Tetragonal Ag2AuVS4 from first principles

The starting structure is a calculated one from the Alexandria database (agm004872952).

Our DFT code relaxed the cell in PBEsol, with our DFT code's soft PAW datasets, plane waves to 420 eV, Gaussian smearing of 0.1 eV. A copy was also relaxed with the machine-learned potential MACE-MPA-0 and r2SCAN (our DFT code).

Computing times, on virtual CPUs of a shared AMD EPYC server
Method | k-points | One run
PBEsol (our DFT code) | 10×10×10 | 1.8 min on 1 CPU
r2SCAN (our DFT code) | 10×10×10 | 91 s on 1 CPU
OFR2 (VASP) | 10×10×10 | not given
HSE06 (our DFT code) | 10×10×10 | 92 s on 16 CPUs
MACE-MPA-0 | n/a | under 1 s on 1 CPU
PBEsol+DMFT (w2dynamics) | 6×6×6 | not given
One run is the wall time to compute the 8-atom cell from scratch, at fixed geometry with those k-points, plus any analysis of its bands, orbitals and charges, which differs between methods. DMFT's k-points and times are for primitive cells, which can have fewer atoms, and one run covers its bands and all the iterations of its loop.

The formation energy's elemental references include the S8 molecule. The density of states is a broadened average over interpolated bands, and can be 20% or more from the value at the Fermi level itself.

The crystal is tetragonal (I-42m). Its primitive cell in extended XYZ format, in Å:
8
Lattice="-2.766 2.766 5.4985 2.766 -2.766 5.4985 2.766 2.766 -5.4985" pbc="T T T"
S 1.261 -1.261 4.259
S 1.505 1.505 1.24
S -1.261 1.261 4.259
S 1.261 1.261 6.738
V 0 0 5.499
Ag 2.766 0 2.749
Ag 0 2.766 2.749
Au 0 0 0

Formation energy (eV/atom): PBEsol gives −0.315, MACE-MPA-0 gives −0.323, r2SCAN gives −0.425
Volume per atom (Å³): PBEsol gives 21.03, MACE-MPA-0 gives 22.65, r2SCAN gives 21.89
Bulk modulus (GPa): PBEsol gives 76
Density of states at E_F (states/eV per atom): PBEsol gives 0.19, r2SCAN gives 0.12
Shear modulus (GPa): PBEsol gives 9
Debye temperature from elasticity (K): PBEsol gives 149
Highest phonon at Γ (cm⁻¹): PBEsol gives 436, MACE-MPA-0 gives 359, r2SCAN gives 434

It has no band gap in PBEsol, and the states at the Fermi level are mainly S p and V d. Dynamical mean-field theory (PBEsol+DMFT in w2dynamics; U = 4.9 eV and J = 0.64 eV on V d; a static U of 3 eV on S p) describes the paramagnet at 600 K. Such results depend on U and J, and some true Mott insulators stay metals. The paramagnet is a Fermi liquid. It has a mass enhancement of 1.1 and no large unscreened d moment.

At 0 K, PBEsol finds no imaginary vibration at the zone centre, though r2SCAN finds a vibration that is very soft or unstable.